Relaxed structures: MnCo2Ni

In MnCo2Ni, every Mn atom was replaced by Fe, Nb, Mo or Ta. Each began in the structure of MnCo2Ni, and the atoms and the lattice relaxed within its symmetry.

FeCo2Ni (Pmm2), spin-polarized, relaxed in PBE:
{"group": "Pmm2", "cell": {"a": 2.503, "b": 3.533, "c": 5.03}, "sites": [["Co", "1a", 0, 0, 0.506], ["Co", "1d", 0.5, 0.5, 0.7419], ["Fe", "1a", 0, 0, 0.001], ["Ni", "1d", 0.5, 0.5, 0.2512]]}

MoCo2Ni (Pmm2), held on the lattice of MnCo2Ni, spin-polarized, relaxed in PBE:
{"group": "Pmm2", "cell": {"a": 2.517, "b": 3.501, "c": 5.033}, "sites": [["Co", "1a", 0, 0, 0.5016], ["Co", "1d", 0.5, 0.5, 0.736], ["Mo", "1a", 0, 0, 0.9967], ["Ni", "1d", 0.5, 0.5, 0.2656]]}
